Relaxed structures: ZrRuP

A uniaxial stress strained ZrRuP along [001]. Positive strain is tensile. Indices refer to the conventional cell of the ordered crystal (Pnma). The atoms and the rest of the lattice relaxed, so that the only stress is the imposed one.

ZrRuP (Pnma), -1% uniaxial strain along [001], relaxed in r2SCAN:
{"group": "Pnma", "cell": {"a": 6.465, "b": 3.895, "c": 7.243}, "sites": [["P", "4c", 0.224, 0.25, 0.3799], ["Ru", "4c", 0.1499, 0.75, 0.5608], ["Zr", "4c", 0.0199, 0.75, 0.1822]]}

ZrRuP (Pnma), -1% uniaxial strain along [001], relaxed in PBEsol:
{"group": "Pnma", "cell": {"a": 6.415, "b": 3.867, "c": 7.207}, "sites": [["P", "4c", 0.2241, 0.25, 0.3789], ["Ru", "4c", 0.1496, 0.75, 0.5605], ["Zr", "4c", 0.0201, 0.75, 0.1812]]}

ZrRuP (Pnma), -0.5% uniaxial strain along [001], relaxed in r2SCAN:
{"group": "Pnma", "cell": {"a": 6.457, "b": 3.888, "c": 7.279}, "sites": [["P", "4c", 0.224, 0.25, 0.3797], ["Ru", "4c", 0.1502, 0.75, 0.5609], ["Zr", "4c", 0.0206, 0.75, 0.1821]]}

ZrRuP (Pnma), -0.5% uniaxial strain along [001], relaxed in PBEsol:
{"group": "Pnma", "cell": {"a": 6.407, "b": 3.859, "c": 7.244}, "sites": [["P", "4c", 0.2242, 0.25, 0.3787], ["Ru", "4c", 0.1499, 0.75, 0.5606], ["Zr", "4c", 0.0207, 0.75, 0.1812]]}

ZrRuP (Pnma), +0.5% uniaxial strain along [001], relaxed in r2SCAN:
{"group": "Pnma", "cell": {"a": 6.444, "b": 3.872, "c": 7.352}, "sites": [["P", "4c", 0.2241, 0.25, 0.3795], ["Ru", "4c", 0.151, 0.75, 0.5611], ["Zr", "4c", 0.0218, 0.75, 0.1819]]}

ZrRuP (Pnma), +0.5% uniaxial strain along [001], relaxed in PBEsol:
{"group": "Pnma", "cell": {"a": 6.392, "b": 3.845, "c": 7.316}, "sites": [["P", "4c", 0.2243, 0.25, 0.3785], ["Ru", "4c", 0.1505, 0.75, 0.5608], ["Zr", "4c", 0.0219, 0.75, 0.1811]]}

ZrRuP (Pnma), +1% uniaxial strain along [001], relaxed in r2SCAN:
{"group": "Pnma", "cell": {"a": 6.437, "b": 3.865, "c": 7.389}, "sites": [["P", "4c", 0.2241, 0.25, 0.3794], ["Ru", "4c", 0.1513, 0.75, 0.5612], ["Zr", "4c", 0.0224, 0.75, 0.1817]]}

ZrRuP (Pnma), +1% uniaxial strain along [001], relaxed in PBEsol:
{"group": "Pnma", "cell": {"a": 6.387, "b": 3.837, "c": 7.353}, "sites": [["P", "4c", 0.2244, 0.25, 0.3783], ["Ru", "4c", 0.1508, 0.75, 0.5608], ["Zr", "4c", 0.0225, 0.75, 0.1809]]}

ZrRuP (Pnma), +1% uniaxial strain along [001], other dimensions held, relaxed in r2SCAN:
{"group": "Pnma", "cell": {"a": 6.45, "b": 3.88, "c": 7.389}, "sites": [["P", "4c", 0.224, 0.25, 0.3796], ["Ru", "4c", 0.1511, 0.75, 0.5611], ["Zr", "4c", 0.0222, 0.75, 0.1819]]}

ZrRuP (Pnma), +1% uniaxial strain along [001], other dimensions held, relaxed in PBEsol:
{"group": "Pnma", "cell": {"a": 6.4, "b": 3.852, "c": 7.353}, "sites": [["P", "4c", 0.2242, 0.25, 0.3785], ["Ru", "4c", 0.1506, 0.75, 0.5607], ["Zr", "4c", 0.0223, 0.75, 0.1811]]}
